Crystal record: RbCsO6 (Cmmm)

RbCsO6 was derived from RbKO6 (C2/m) by replacing K by Cs.

How was it computed?
We optimised the atoms and lattice with plane-wave r2SCAN in our DFT code, keeping the symmetry. For comparison we relaxed it with the hybrid HSE06 (our DFT code), PBEsol (our DFT code) and the machine-learned potential MACE-MPA-0.

Computing times, on virtual CPUs of a shared Intel Xeon server
Method | k-points | One run
r2SCAN (our DFT code) | 8×8×5 | 3 min on 1 CPU
PBEsol (our DFT code) | 8×8×5 | 2.1 min on 1 CPU
r2SCAN (our DFT code, second run) | 8×8×5 | 1.7 min on 1 CPU
HSE03 (our DFT code) | 7×7×4 | 2.4 min on 4 CPUs
HSE06 (our DFT code) | 7×7×4 | 2.3 min on 4 CPUs
MACE-MPA-0 | n/a | under 1 s on 1 CPU
One run is the wall time to compute the 8-atom cell from scratch, at fixed geometry with those k-points, plus any analysis of its bands, orbitals and charges, which differs between methods.

HSE06 tends to make a metal's bands too wide and its moments too large, so a GGA is often nearer to measurement. The density of states is a broadened average over interpolated bands, and can be 20% or more from the value at the Fermi level itself.

What does the calculation predict?
Property | Method and value
Formation energy (eV/atom) | r2SCAN gives −0.618, HSE06 gives −0.343, PBEsol gives −0.694, MACE-MPA-0 gives −0.871
Volume per atom (Å³) | r2SCAN gives 19.72, HSE06 gives 20.65, PBEsol gives 19.42, MACE-MPA-0 gives 21.16
Bulk modulus (GPa) | MACE-MPA-0 gives 15
Density of states at E_F (states/eV per atom) | r2SCAN gives 1.53, HSE06 gives 0.81, PBEsol gives 1.47
Highest phonon at Γ (cm⁻¹) | r2SCAN gives 1361, HSE06 gives 1411, PBEsol gives 1340, MACE-MPA-0 gives 1245

It has no band gap in r2SCAN, and the states at the Fermi level are mainly O p. It has none in HSE03 or HSE06 either. The hybrid HSE06 in the program VASP has no result, as it failed a test of convergence.

What is known of its stability?
At 0 K, r2SCAN finds no imaginary vibration at the zone centre, though PBEsol finds almost no stiffness against one strain.

Where are the atoms?
The crystal is orthorhombic (Cmmm). Its primitive cell in fractional coordinates:
a, b, c = 5.078, 5.078, 6.508 Å; α, β, γ = 90°, 90°, 70.08°
O 0.1257 0.1257 0.4025
O 0.8743 0.8743 0.5975
O 0.1257 0.1257 0.5975
O 0.8743 0.8743 0.4025
O 0.421 0.421 0
O 0.579 0.579 0
Cs 0.5 0.5 0.5
Rb 0 0 0